Computed properties of SrYCuSTe2 (Cmcm)

This crystal was built from SrYCuSeTe2 (Cmcm) by replacing Se by S.

Structure relaxed by r2SCAN in the program VASP. Also run on that structure: the hybrid HSE06 (VASP). Relaxed separately: PBEsol (VASP).

Computing times, on virtual CPUs of a shared Intel Xeon server
Method | k-points | One run
r2SCAN (VASP) | 6×6×3 | not given
PBEsol (VASP) | 6×6×3 | not given
rSCAN (GPAW) | 6×6×3 | 22 min on 8 CPUs
MVS (VASP) | 6×6×3 | not given
B3LYP (VASP) | 4×4×1 | not given
HSE06 (VASP) | 4×4×1 | not given
One run is the wall time to compute the 12-atom cell from scratch, at fixed geometry with those k-points, plus any analysis of its bands, orbitals and charges, which differs between methods.

Spin-orbit coupling is left out of the properties listed below, though the crystal holds Te. The formation energy's elemental references include the S8 molecule. Optical values are for the mean permittivity over polarisations, from direct transitions, broadened by 0.1 eV or more, and lack excitons, local fields and phonons. They have a k-mesh of their own (8×8×4), which can leave them a few per cent off. For HSE06 they come from the transitions of r2SCAN, all moved by the difference between the direct gaps, which can jump by a few tenths of an eV where that gap changes its k-point or its bands. The onset of absorption is not the band gap. In tests on known crystals, it was typically 23% too low in PBEsol and 8% too low in r2SCAN, but 9% too high with the hybrid HSE06. In tests on transparent crystals, the index at 589 nm was typically 11% too high in PBEsol and 6% too high in r2SCAN, and 3 or 4% off with the hybrid HSE06.

The crystal is orthorhombic (Cmcm). Its primitive cell in POSCAR format:
SrYCuSTe2
1.0
2.111 -7.1773 0
2.111 7.1773 0
0 0 10.5344
Cu S Sr Y Te
2 2 2 2 4
Direct
0.4787 0.5213 0.25
0.5213 0.4787 0.75
0.0637 0.9363 0.25
0.9363 0.0637 0.75
0.7204 0.2796 0.25
0.2796 0.7204 0.75
0 0 0
0 0 0.5
0.6453 0.3547 0.5654
0.3547 0.6453 0.4346
0.3547 0.6453 0.0654
0.6453 0.3547 0.9346

Property | Method and value
Band gap (eV) | r2SCAN gives 0.89, HSE06 gives 1.34, PBEsol gives 0.36
Formation energy (eV/atom) | r2SCAN gives −1.587, PBEsol gives −1.383
Volume per atom (Å³) | r2SCAN gives 26.60, PBEsol gives 25.33
Onset of strong absorption (10 per μm), in eV | r2SCAN gives 2.54, HSE06 gives 2.94, PBEsol gives 2.13
Reflectance at 589 nm (%) | r2SCAN gives 28.3, HSE06 gives 26.9, PBEsol gives 35.8

In r2SCAN the gap is indirect; the valence edge is mainly Te p and Cu d. The hybrid B3LYP in the program VASP disagrees on the band gap, giving 1.79 eV.

At 0 K, the machine-learned potential PET-OMat-S+D3(BJ) finds no imaginary vibration in a supercell of 48 atoms.